Crystal record: BiInSe2Te (R3m)

This crystal was derived from SbGaSe2Te (R3m; itself made from Sb2Se2Te by substitution) by replacing Sb by Bi, then replacing Ga by In.

VASP relaxed the cell in PBE+D3(BJ), with PBE PAW potentials (Se, In_d, Te, Bi_d), a 450 eV cutoff, Gaussian smearing of 0.02 eV. That geometry also served for the hybrid PBE0 (VASP) and LAK (VASP). A copy was also relaxed with the machine-learned potential PET-MAD-S 1.6+D3(BJ).

Computing times, on virtual CPUs of a shared server
Method | k-points | One run
PBE+D3(BJ) (VASP) | 7×7×7 | 1.7 min on 1 CPU
LAK (VASP) | 7×7×7 | 5.4 min on 1 CPU
PBE0 (VASP) | 4×4×4 | 4.6 min on 4 CPUs
PET-MAD-S 1.6+D3(BJ) | n/a | under 1 s on 1 CPU
One run is the wall time to compute the 5-atom cell from scratch, at fixed geometry with those k-points, plus any analysis of its bands, orbitals and charges, which differs between methods.

The PBE0 k-mesh misses a band edge, which was reached by a step of 0.17 eV along the PBE+D3(BJ) bands. Spin-orbit coupling is left out of the properties listed below, though the crystal holds Bi and Te.

The crystal is trigonal, R3m (No. 160, hexagonal axes), with a = 4.170 Å, c = 28.411 Å. Its sites are In 3a (0, 0, 0.5969); Se 3a (0, 0, 0.9914), 3a (0, 0, 0.7806); Bi 3a (0, 0, 0.3925); Te 3a (0, 0, 0.2095). In has 3 Se at 2.97 and 3 Te at 2.86 Å; Bi has 6 Se at 2.87 to 3.08 Å.

Property | PBE+D3(BJ) | PBE0 | PET-MAD-S 1.6+D3(BJ) | LAK
Band gap (eV) | 0.33 | 1.28 | n/a | 0.74
Formation energy (eV/atom) | −0.350 | n/a | −0.462 | n/a
Volume per atom (Å³) | 28.52 | n/a | 28.86 | n/a

In PBE+D3(BJ) the gap is indirect; the valence edge is mainly Te p and Se p.

At 0 K, PET-MAD-S 1.6+D3(BJ) finds it unstable against strain.